Relaxed structures: Hf3TiC4

One point defect at a time was put into Hf3TiC4: Hf-on-Ti antisite; Hf vacancy (site 1 of 2); Hf vacancy (site 2 of 2). The perfect cell has 32 atoms. Its lattice was held, and the atoms relaxed.

Hf3TiC4 (C2/m), relaxed in PBEsol:
{"group": "C2/m", "cell": {"a": 10.635, "b": 3.212, "c": 5.554, "beta": 99.98}, "sites": [["C", "4i", 0.1208, 0, 0.3796], ["C", "4i", 0.1233, 0.5, 0.8683], ["Hf", "2a", 0, 0, 0], ["Hf", "4i", 0.2498, 0.5, 0.2522], ["Ti", "2d", 0, 0.5, 0.5]]}

A neutral Hf-on-Ti antisite in Hf3TiC4 (C2/m), 32-atom cell, relaxed in PBEsol:
{"group": "P-1", "cell": {"a": 7.173, "b": 7.175, "c": 8.481, "alpha": 65.06, "beta": 89.99, "gamma": 72.57}, "sites": [["C", "2i", 0.0262, 0.5617, 0.1582], ["C", "2i", 0.0945, 0.6895, 0.4746], ["C", "2i", 0.1554, 0.8105, 0.7751], ["C", "2i", 0.2182, 0.9376, 0.0936], ["C", "2i", 0.2762, 0.0618, 0.4084], ["C", "2i", 0.3422, 0.1931, 0.7185], ["C", "2i", 0.4038, 0.3158, 0.0268], ["C", "2i", 0.4731, 0.4384, 0.3418], ["Hf", "1d", 0.5, 0, 0], ["Hf", "2i", 0.0628, 0.1255, 0.8099], ["Hf", "2i", 0.1236, 0.2508, 0.1259], ["Hf", "2i", 0.1861, 0.3757, 0.4379], ["Hf", "2i", 0.3124, 0.6245, 0.0614], ["Hf", "2i", 0.3743, 0.7491, 0.3767], ["Hf", "2i", 0.4363, 0.8746, 0.6874], ["Ti", "1b", 0, 0, 0.5], ["Ti", "2i", 0.249, 0.502, 0.7488]]}

A neutral Hf vacancy (site 1 of 2) in Hf3TiC4 (C2/m), 32-atom cell, relaxed in PBEsol:
{"group": "P-1", "cell": {"a": 7.173, "b": 7.175, "c": 8.481, "alpha": 65.06, "beta": 89.99, "gamma": 72.57}, "sites": [["C", "2i", 0.0319, 0.5559, 0.6537], ["C", "2i", 0.1057, 0.6783, 0.9644], ["C", "2i", 0.1541, 0.8046, 0.2944], ["C", "2i", 0.2199, 0.9395, 0.6017], ["C", "2i", 0.2883, 0.061, 0.8954], ["C", "2i", 0.3438, 0.186, 0.217], ["C", "2i", 0.4029, 0.3112, 0.5326], ["C", "2i", 0.4731, 0.4359, 0.8509], ["Hf", "1f", 0.5, 0, 0.5], ["Hf", "2i", 0.0587, 0.124, 0.3099], ["Hf", "2i", 0.1852, 0.366, 0.9369], ["Hf", "2i", 0.2473, 0.5037, 0.2476], ["Hf", "2i", 0.3126, 0.6222, 0.5668], ["Hf", "2i", 0.4283, 0.876, 0.1851], ["Ti", "2i", 0.1252, 0.2468, 0.6276], ["Ti", "2i", 0.3699, 0.7518, 0.8765]]}

A neutral Hf vacancy (site 2 of 2) in Hf3TiC4 (C2/m), 32-atom cell, relaxed in PBEsol:
31
Lattice="-4.3525 -1.6058 -5.471 -5.3173 4.8173 -0.0019 6.2822 1.6058 -5.4672" pbc="T T T"
C 0.471 1.59 -10.246
Hf -0.981 3.231 -9.513
C -2.453 1.625 -8.855
C -2.518 4.815 -8.903
Ti 1.48 1.576 -8.182
Ti -3.854 3.233 -8.168
C 0.116 3.16 -7.579
C 0.06 -0.003 -7.538
Hf -6.768 3.211 -6.851
Hf -1.448 1.633 -6.846
C -2.907 -0.001 -6.19
C 2.352 1.657 -6.18
C -2.966 3.155 -6.166
Hf -4.364 1.587 -5.465
Hf 0.922 3.249 -5.484
Hf -4.321 4.819 -5.493
Hf 0.933 6.403 -5.51
C -0.476 1.621 -4.757
C -5.803 3.208 -4.733
C -0.426 4.822 -4.643
Hf -1.944 -0.023 -4.058
Hf 3.374 1.595 -4.124
Hf -1.939 3.225 -4.112
C -3.427 1.579 -3.394
C -3.408 4.825 -3.418
Ti 0.485 1.613 -2.744
Ti -4.863 3.207 -2.727
C -0.828 0.072 -2.119
C -0.933 3.202 -2.069
Hf -2.421 1.579 -1.386
C -3.899 3.218 -0.738
